Relaxed structures: LaPt4Zn

One point defect at a time was put into LaPt4Zn: La vacancy; N interstitial. The perfect cell has 24 atoms. Its lattice was held, and the atoms relaxed.

LaPt4Zn (F-43m), relaxed in PBEsol:
{"group": "F-43m", "cell": {"a": 7.555}, "sites": [["La", "4a", 0, 0, 0], ["Pt", "16e", 0.1241, 0.1241, 0.3759], ["Zn", "4d", 0.25, 0.25, 0.75]]}

A neutral La vacancy in LaPt4Zn (F-43m), 24-atom cell, relaxed in r2SCAN:
{"group": "P-43m", "cell": {"a": 7.614}, "sites": [["La", "3c", 0, 0.5, 0.5], ["Pt", "4e", 0.3757, 0.3757, 0.3757], ["Pt", "12i", 0.1226, 0.1226, 0.3715], ["Zn", "4e", 0.1557, 0.1557, 0.8443]]}

A neutral La vacancy in LaPt4Zn (F-43m), 24-atom cell, relaxed in PBEsol:
{"group": "P-43m", "cell": {"a": 7.555}, "sites": [["La", "3c", 0, 0.5, 0.5], ["Pt", "4e", 0.3758, 0.3758, 0.3758], ["Pt", "12i", 0.1233, 0.1233, 0.3727], ["Zn", "4e", 0.1593, 0.1593, 0.8407]]}

A neutral N interstitial in LaPt4Zn (F-43m), 24-atom cell, relaxed in r2SCAN:
25
Lattice="0 0 7.6138 7.6138 0 0 0 7.6138 0" pbc="T T T"
Pt 2.859 1.008 1.043
Pt 1.008 2.859 1.043
Pt 6.741 4.611 0.953
Pt 4.611 6.741 0.953
Zn 5.82 2.043 1.968
Zn 2.043 5.82 1.968
Pt 4.775 4.775 2.841
Pt 6.64 6.64 2.83
Pt 0.901 0.901 2.856
Pt 2.907 2.907 2.926
La 3.74 0.162 3.879
La 0.162 3.74 3.879
Pt 6.589 0.884 4.717
Pt 0.884 6.589 4.717
Pt 4.888 2.968 4.756
Pt 2.968 4.888 4.756
Zn 5.702 5.702 5.222
Zn 1.888 1.888 6.2
Pt 4.651 1.131 6.688
Pt 6.877 2.694 6.651
Pt 1.131 4.651 6.688
Pt 2.694 6.877 6.651
N 5.738 5.738 7.169
La 3.952 3.952 7.529
La 7.465 7.465 7.551

A neutral N interstitial in LaPt4Zn (F-43m), 24-atom cell, relaxed in PBEsol:
25
Lattice="0 0 7.5554 7.5554 0 0 0 7.5554 0" pbc="T T T"
Pt 2.847 1.001 1.025
Pt 1.001 2.847 1.025
Pt 6.701 4.623 0.958
Pt 4.623 6.701 0.958
Zn 5.702 1.952 1.942
Zn 1.952 5.702 1.942
Pt 4.744 4.744 2.835
Pt 6.61 6.61 2.825
Pt 0.918 0.918 2.851
Pt 2.884 2.884 2.897
La 3.708 0.126 3.843
La 0.126 3.708 3.843
Pt 6.557 0.896 4.699
Pt 4.825 2.925 4.722
Pt 2.925 4.825 4.722
Pt 0.896 6.557 4.699
Zn 5.677 5.677 5.186
Zn 1.896 1.896 6.054
Pt 4.628 1.101 6.633
Pt 6.789 2.707 6.616
Pt 1.101 4.628 6.633
Pt 2.707 6.789 6.616
N 5.701 5.701 7.114
La 3.918 3.918 7.484
La 7.446 7.446 7.498
